Monoclinic Ca4Cu3AuGa2 from first principles

Ca4Cu3AuGa2 was modelled from Ca2Cu2Ga (Immm) by replacing 25% of the Cu by Au in an ordered pattern.

Method
r2SCAN: meta-GGA DFT, gave the structure
HSE12s: hybrid DFT, relaxed for itself
PBEsol: plane-wave DFT, relaxed for itself

Computing times, on virtual CPUs of a shared AMD EPYC server
Method | k-points | One run
r2SCAN | 6×6×5 | 2.5 min on 1 CPU
PBEsol | 6×6×5 | 85 s on 1 CPU
r2SCAN+D4+SOC | 6×6×5 | 2.6 min on 2 CPUs
HSE12s | 6×6×5 | 96 s on 8 CPUs
One run is the wall time to compute the 10-atom cell from scratch, at fixed geometry with those k-points, plus any analysis of its bands, orbitals and charges, which differs between methods.

HSE12s tends to make a metal's bands too wide and its moments too large, so a GGA is often nearer to measurement. HSE12s is a refit of the screened hybrid HSE06, with more exact exchange of half the range. The density of states is a broadened average over interpolated bands, and can be 20% or more from the value at the Fermi level itself.

Structure
data_Ca4Cu3AuGa2
_symmetry_space_group_name_H-M 'Cm'
_symmetry_Int_Tables_number 8
_cell_length_a 6.945
_cell_length_b 8.969
_cell_length_c 6.958
_cell_angle_alpha 90
_cell_angle_beta 103.06
_cell_angle_gamma 90
loop_
_atom_site_label
_atom_site_fract_x
_atom_site_fract_y
_atom_site_fract_z
Ca1 0.0029 0.3049 0.0025
Ca2 0.4964 0.306 0.4979
Au1 0.1352 0 0.864
Cu1 0.6233 0 0.3755
Cu2 0.3811 0 0.6204
Cu3 0.8702 0 0.1306
Ga1 0.7426 0 0.7514
Ga2 0.249 0 0.2573

Properties
Property | r2SCAN | HSE12s | PBEsol
Formation energy (eV/atom) | −0.417 | n/a | −0.391
Volume per atom (Å³) | 21.11 | 22.11 | 20.60
Bulk modulus (GPa) | n/a | n/a | 60
Density of states within 0.4 eV of E_F (states/eV per atom) | 0.47 | 0.38 | 0.51
Shear modulus (GPa) | n/a | n/a | 28
Debye temperature from elasticity (K) | n/a | n/a | 274

It has no band gap in r2SCAN. It has none in HSE12s either.

Stability
At 0 K, r2SCAN finds no imaginary vibration at the zone centre. Its r2SCAN energy of mixing from Ca2Cu2Ga and Ca2Au2Ga in the Immm structure is −9 meV/atom.